Relaxed structures: TaN

Films of TaN with (11-20) faces were cut to different thicknesses. Each has the bulk's composition, and bare surfaces. The in-plane lattice was held at the bulk's, and all atoms relaxed.

The (11-20) surface of TaN (P-6m2), 4.4 Å film, relaxed in PBEsol (VASP):
6
Lattice="5.0683 0 0 0 2.8733 0 0 0 15.9261" pbc="T T F"
N 4.128 0 6.632
Ta 2.651 1.437 6.58
N 1.671 0 7.963
Ta 5.045 1.437 7.963
N 4.128 0 9.294
Ta 2.651 1.437 9.346

The (11-20) surface of TaN (P-6m2), 5.9 Å film, relaxed in PBEsol (VASP):
8
Lattice="5.0683 0 0 0 2.8733 0 0 0 17.3891" pbc="T T F"
Ta 2.652 1.437 6.605
N 4.106 0 6.661
N 1.685 0 7.922
Ta 0.004 1.437 7.926
N 4.219 0 9.467
Ta 2.538 1.437 9.463
N 1.572 0 10.728
Ta 0.118 1.437 10.784

The (11-20) surface of TaN (P-6m2), 7.3 Å film, relaxed in PBEsol (VASP):
10
Lattice="5.0683 0 0 0 2.8733 0 0 0 18.8522" pbc="T T F"
Ta 2.642 1.437 6.591
N 4.101 0 6.663
N 1.681 0 7.94
Ta 0.002 1.437 7.936
N 4.256 0 9.426
Ta 2.543 1.437 9.426
N 1.681 0 10.912
Ta 0.002 1.437 10.916
N 4.101 0 12.19
Ta 2.642 1.437 12.261

The (11-20) surface of TaN (P-6m2), 8.8 Å film, relaxed in PBEsol (VASP):
12
Lattice="5.0683 0 0 0 2.8733 0 0 0 20.3152" pbc="T T F"
N 4.098 0 6.65
Ta 2.638 1.437 6.587
Ta 5.066 1.437 7.926
N 1.679 0 7.955
N 4.245 0 9.431
Ta 2.547 1.437 9.43
N 1.711 0 10.884
Ta 0.013 1.437 10.885
N 4.213 0 12.361
Ta 2.532 1.437 12.39
N 1.564 0 13.665
Ta 0.104 1.437 13.728
